CsNa2FeO3 (Pmmn)

The starting structure is that of CsNa2BO3 (Pmmn), with B replaced by Fe.

Method
VASP relaxed the atoms and the lattice in PBE+U, with PBE PAW potentials (O, Na_pv, Fe_pv, Cs_sv), a 520 eV cutoff, Gaussian smearing of 0.05 eV, U = 5.3 eV on Fe d and 4×4×2 k-points along the computed cell's own vectors. r2SCAN was run once at that geometry, with no U, from the same starting spins. The spins are collinear and spin–orbit coupling is left out, so no moment has an orbital part. An atom's moment is the part within a sphere round it, so the atoms' moments needn't add up to the cell's. In a test, such moments on V to Ni lay typically 0.2 to 0.4 μB from measured ordered moments. In a test, a search of spin orders like the one below ended with antiparallel spins for three in four known antiferromagnets, and with parallel ones for seven in eight ferromagnets.

Computing times, on virtual CPUs of a shared Intel Xeon server
Method | k-points | Work | Runs | Total CPU time
PBE+U (VASP) | 4×4×2 | 1 cell of 28 atoms, relaxed | 13 | 4.7 h
r2SCAN (VASP) | 4×4×2 | 1 cell of 28 atoms, fixed geometry | 1 | 2 h
A total includes any relaxation, mostly from another method's geometry, and further runs for band edges, spin states, other properties or references, whose cells and meshes can differ.

A machine-learned potential finds that the relaxed structure, once disturbed, distorts and gains about 10 meV per atom or more. The PBE+U formation energy is against the pure elements, each relaxed by the same method but with no U on Fe. It includes the fitted corrections of Wang et al. (2021) that the Materials Project uses: −0.687 eV for each O and −2.256 eV for each Fe. In a test on known compounds, such values lay typically 0.05 eV per atom from measured enthalpies, and over 0.18 in one case of ten. It doesn't show whether the crystal is stable against other compounds.

Structure
The crystal is orthorhombic (Pmmn). Its 28-atom cell in extended XYZ format, in Å:
28
Lattice="6.2478 0 0 0 6.5764 0 0 0 12.5552" pbc="T T T"
O 1.623 0 3.963
O 1.501 3.288 2.314
O 3.124 0 0.553
O 0 3.288 5.724
O 4.747 3.288 2.314
O 4.625 0 3.963
O 1.623 0 10.241
O 1.501 3.288 8.592
O 3.124 0 6.831
O 0 3.288 12.002
O 4.747 3.288 8.592
O 4.625 0 10.241
Na 3.124 5.04 2.369
Na 3.124 1.536 2.369
Na 0 4.824 3.909
Na 0 1.752 3.909
Na 3.124 5.04 8.647
Na 3.124 1.536 8.647
Na 0 4.824 10.186
Na 0 1.752 10.186
Fe 3.124 0 5.004
Fe 0 3.288 1.274
Fe 3.124 0 11.281
Fe 0 3.288 7.552
Cs 3.124 3.288 5.644
Cs 0 0 0.634
Cs 3.124 3.288 11.921
Cs 0 0 6.912

Spin moments in μB, in the same order of atoms:
PBE+U: 0.21 −0.21 −0.18 0.18 −0.21 0.21 −0.21 0.21 0.18 −0.18 0.21 −0.21 0.00 0.00 0.00 0.00 0.00 0.00 0.00 0.00 4.07 −4.07 −4.07 4.07 0.01 −0.01 −0.01 0.01
r2SCAN: 0.21 −0.21 −0.20 0.20 −0.21 0.21 −0.21 0.21 0.20 −0.20 0.21 −0.21 0.00 0.00 0.00 0.00 0.00 0.00 0.00 0.00 3.60 −3.60 −3.60 3.60 0.00 0.00 0.00 0.00

Results
Property | Method and value
Net spin moment of the 28-atom cell | PBE+U gives 0.00 μB, r2SCAN gives 0.00 μB
Formation energy | PBE+U gives −1.531 eV/atom
Volume | PBE+U gives 18.42 Å³ per atom

In PBE+U the state given has antiparallel spins that cancel, and a gap at the computed k-points. Its spins started with sizes of 5 μB on Fe. The cell was doubled to hold this order. The crystal was first relaxed from a start with parallel spins, and two other patterns of signs were then tried at that geometry. The lower lay 2 meV per atom of Fe below the first state, so it was relaxed in its turn and is the one given. The first had parallel spins, with a net moment of 20.00 μB for this cell. So small a difference leaves the true order open. The relaxation kept the symmetry of the atoms and their starting spins. Any distortions of under 0.02 Å were then averaged out.